Computed properties of Li3Hg2In3S8 (P-4)

Li3Hg2In3S8 was built from Ag3Hg2In3Te8 (P-4) by replacing Te by Se, then replacing Ag by Li, then replacing Se by S.

HSE06: hybrid DFT (our DFT code), gave the structure
r2SCAN: meta-GGA DFT (our DFT code), relaxed for itself
SevenNet-0: machine-learned potential, relaxed for itself
TPSS: meta-GGA DFT (VASP), at the HSE06 geometry

Computing times, on virtual CPUs of a shared AMD EPYC server
Method | k-points | One run
HSE06 (our DFT code) | 3×3×2 | 63 s on 2 CPUs
r2SCAN (our DFT code) | 5×5×3 | 89 s on 1 CPU
TPSS (VASP) | 5×5×3 | not given
HISS (our DFT code) | 3×3×2 | 64 s on 2 CPUs
SevenNet-0 | n/a | under 1 s on 1 CPU
One run is the wall time to compute the 16-atom cell from scratch, at fixed geometry with those k-points, plus any analysis of its bands, orbitals and charges, which differs between methods. Semilocal runs correct the energies, forces and stresses of HSE06 (our DFT code) and HISS (our DFT code) for a coarse k-mesh, and a single run's time leaves them out.

Spin-orbit coupling is left out of the properties listed below, though the crystal holds Hg. The formation energy's elemental references include the S8 molecule. The HSE06 k-mesh is coarse, which can put its gap about 0.05 eV off.

The crystal is tetragonal, P-4 (No. 81), with a = 5.773 Å, c = 11.328 Å. Its sites are Li 1a (0, 0, 0), 2g (0, 1/2, 0.2427); In 1c (1/2, 1/2, 0), 2g (1/2, 0, 0.2442); S 4h (0.247, 0.249, 0.1216), 4h (0.252, 0.247, 0.6356); Hg 1b (0, 0, 1/2), 1d (1/2, 1/2, 1/2). Li has 4 S at 2.45 Å; In has 4 S at 2.47 to 2.48 Å; Hg has 4 S at 2.55 to 2.56 Å.

At 0 K, PBEsol in our DFT code finds no imaginary vibration at the zone centre.

Property | HSE06 | r2SCAN | SevenNet-0 | TPSS
Band gap (eV) | 2.36 | 1.77 | n/a | 1.56
Formation energy (eV/atom) | −0.868 | −0.919 | −0.739 | n/a
Volume per atom (Å³) | 23.59 | 23.61 | 24.28 | n/a
Bulk modulus (GPa) | 44 | 44 | 36 | n/a
Harmonic-mean electron mass (m_e) | n/a | 0.235 | n/a | n/a
Harmonic-mean hole mass (m_e) | n/a | 0.58 | n/a | n/a

In HSE06 the gap is direct. HLE16 in the program VASP disagrees on the harmonic-mean hole mass, giving 0.93 m_e.